Relaxed structures: HfZrO4

Films of HfZrO4 with (100) faces were cut to different thicknesses. Each has the bulk's composition, and bare surfaces. Indices refer to the conventional cell of the ordered crystal (C2/m). On the cubic axes of the simpler crystal in which Zr and Hf aren't told apart, (100) is of the type {111}. The in-plane lattice was held at the bulk's, and all atoms relaxed.

The (100) surface of HfZrO4 (C2/m), 5.9 Å film, relaxed in PBE (Quantum ESPRESSO) (doubtful: the cells may differ in a second way, such as a distortion that only some of them made, so their differences needn't come from the stated change):
12
Lattice="3.603 0 0 0 6.2408 0 0 0 17.4128" pbc="T T F"
O 1.802 0.921 6.402
O 0 4.246 6.551
Zr 1.802 5.244 7.202
Hf 0 2.04 7.339
O 1.802 2.951 7.948
O 0 0.126 8.117
O 1.802 5.075 9.296
O 0 2.25 9.465
Hf 1.802 3.161 10.074
Zr 0 6.198 10.211
O 1.802 0.955 10.862
O 0 4.28 11.011

The (100) surface of HfZrO4 (C2/m), 11.8 Å film, relaxed in PBE (Quantum ESPRESSO) (doubtful: the cell's symmetry or starting geometry may have kept it from a lower structure):
24
Lattice="3.603 0 0 0 6.2408 0 0 0 23.2964" pbc="T T F"
O 1.802 0.965 6.431
O 0 4.201 6.521
Zr 1.802 5.241 7.225
Hf 0 2.068 7.316
O 0 0.072 8.044
O 1.802 3.018 7.978
O 1.802 5.148 9.379
O 0 2.132 9.456
Hf 1.802 3.125 10.15
Zr 0 6.226 10.179
O 1.802 1.024 10.898
O 0 4.177 10.9
O 1.802 3.137 12.398
O 0 6.225 12.396
Hf 1.802 1.036 13.147
Zr 0 4.176 13.118
O 0 2.028 13.84
O 1.802 5.254 13.917
O 1.802 1.142 15.318
O 0 4.088 15.253
Hf 0 2.093 15.98
Zr 1.802 5.16 16.072
O 0 6.2 16.775
O 1.802 3.196 16.866

The (100) surface of HfZrO4 (C2/m), 17.7 Å film, relaxed in PBE (Quantum ESPRESSO) (doubtful: the cells may differ in a second way, such as a distortion that only some of them made, so their differences needn't come from the stated change):
36
Lattice="3.603 0 0 0 6.2408 0 0 0 29.1799" pbc="T T F"
O 0 3.767 6.226
O 1.802 1.001 6.437
Hf 0 1.917 7.085
Zr 1.802 4.97 7.157
O 0 5.839 7.743
O 1.802 3.107 8.026
O 0 1.732 9.169
O 1.802 5.242 9.443
Hf 1.802 2.985 10.076
Zr 0 6.109 10.072
O 0 3.817 10.679
O 1.802 1.134 10.982
O 0 5.951 12.165
O 1.802 3.258 12.497
Hf 1.802 1.008 13.058
Zr 0 4.103 13.108
O 0 1.811 13.678
O 1.802 5.409 13.994
O 0 3.953 15.186
O 1.802 1.31 15.502
Hf 0 2.112 16.122
Zr 1.802 5.258 16.072
O 0 6.104 16.683
O 1.802 3.411 17.015
O 0 1.987 18.198
O 1.802 5.544 18.501
Hf 0 0.136 19.104
Zr 1.802 3.252 19.108
O 0 4.12 19.736
O 1.802 1.389 20.011
O 0 0.014 21.154
O 1.802 3.522 21.437
Zr 0 4.391 22.023
Hf 1.802 1.204 22.095
O 0 2.12 22.742
O 1.802 5.594 22.953
